TiRu2NiAlSi (I4mm)

This crystal was built from TiRu2NiAl2 (P4mm; itself made from RuAl by substitution) by replacing 50% of the Al by Si in an ordered pattern.

How was it computed?
The geometry is from r2SCAN (VASP, 450 eV cutoff) under symmetry constraints. Values from PBEsol (Quantum ESPRESSO) and the machine-learned potential PET-OMat-S follow a separate relaxation.

Computing times, on virtual CPUs of a shared Intel Xeon server
Method | k-points | One run
r2SCAN (VASP) | 7×7×7 | not given
r2SCAN (GPAW) | 7×7×7 | 18 min on 8 CPUs
PBEsol (Quantum ESPRESSO) | 7×7×7 | not given
LAK (VASP) | 7×7×7 | not given
PET-OMat-S | n/a | under 1 s on 1 CPU
PBEsol+DMFT (w2dynamics) | 8×8×8 | not given
One run is the wall time to compute the 12-atom cell from scratch, at fixed geometry with those k-points, plus any analysis of its bands, orbitals and charges, which differs between methods. DMFT's k-points and times are for primitive cells, which can have fewer atoms, and one run covers its bands and all the iterations of its loop.

The properties listed below are for a state with no moment on Ni. The density of states is a broadened average over interpolated bands, and can be 20% or more from the value at the Fermi level itself.

What does the calculation predict?
Formation energy (eV/atom): r2SCAN gives −0.697, PBEsol gives −0.672, PET-OMat-S gives −0.650
Volume per atom (Å³): r2SCAN gives 12.90, PBEsol gives 12.76, PET-OMat-S gives 13.16
Bulk modulus (GPa): PET-OMat-S gives 202
Density of states within 0.4 eV of E_F (states/eV per atom): r2SCAN gives 0.38, PBEsol gives 0.44

It has no band gap in r2SCAN, and the states at the Fermi level are mainly Ru d, Ni d and Ti d. Dynamical mean-field theory (PBEsol+DMFT in w2dynamics; U = 8.5 eV and J = 0.93 eV on Ni d; U = 4.7 eV and J = 0.62 eV on Ru d; U = 3.7 eV and J = 0.57 eV on Ti d) describes the paramagnet at 600 K. Such results depend on U and J. The paramagnet is a Fermi liquid. It has a mass enhancement of 1.2 and no large unscreened d moment.

What is known of its stability?
At 0 K, PET-OMat-S finds no imaginary vibration in a supercell of 48 atoms. Its r2SCAN energy of mixing from TiRu2NiAl2 and TiRu2NiSi2 in the P4mm structure is −33 meV/atom.

Where are the atoms?
The crystal is tetragonal (I4mm). Its primitive cell in extended XYZ format, in Å:
12
Lattice="-3.0064 3.0064 0 -3.0064 -3.0064 0 3.0064 0 8.5603" pbc="T T T"
Si -3.006 0 8.554
Si 0 0 5.769
Al -3.006 0 0.04
Al -3.006 0 5.747
Ti 0 0 2.78
Ti -3.006 0 2.839
Ni -1.503 -1.503 1.375
Ni -1.503 1.503 1.375
Ru -1.503 -1.503 4.256
Ru -1.503 1.503 4.256
Ru -1.503 -1.503 7.186
Ru -1.503 1.503 7.186